Computed properties of VTi2C2 (P63/mmc)

VTi2C2 was built from HfTi2C2 (P63/mmc; itself made from Ti3C2 by substitution) by replacing Hf by V.

How was it computed?
We optimised the atoms and lattice with plane-wave PBEsol in VASP, keeping the symmetry. For comparison we relaxed it with the machine-learned potential MACE-MPA-0.

Computing times, on virtual CPUs of a shared Intel Xeon server
Method | k-points | One run
PBEsol (VASP) | 13×13×2 | 2.6 min on 1 CPU
MACE-MPA-0 | n/a | under 1 s on 1 CPU
One run is the wall time to compute the 10-atom cell from scratch, at fixed geometry with those k-points, plus any analysis of its bands, orbitals and charges, which differs between methods.

A machine-learned potential finds that this structure, once disturbed, distorts and gains at least 58 meV per atom. The formation energy's elemental references include diamond-cubic C. The density of states is a broadened average over interpolated bands, and can be 20% or more from the value at the Fermi level itself.

Where are the atoms?
data_VTi2C2
_symmetry_space_group_name_H-M 'P63/mmc'
_symmetry_Int_Tables_number 194
_cell_length_a 3
_cell_length_b 3
_cell_length_c 14.659
_cell_angle_alpha 90
_cell_angle_beta 90
_cell_angle_gamma 120
loop_
_atom_site_label
_atom_site_fract_x
_atom_site_fract_y
_atom_site_fract_z
C1 0.3333 0.6667 0.0815
Ti1 0.6667 0.3333 0.1544
V1 0 0 0

What is known of its stability?
At 0 K, MACE-MPA-0 finds it unstable against strain.

What does the calculation predict?
Formation energy (eV/atom): PBEsol gives −0.637, MACE-MPA-0 gives −0.566
Volume per atom (Å³): PBEsol gives 11.43, MACE-MPA-0 gives 11.83
Density of states at E_F (states/eV per atom): PBEsol gives 0.48

It has no band gap in PBEsol, and the states at the Fermi level are mainly Ti d and V d.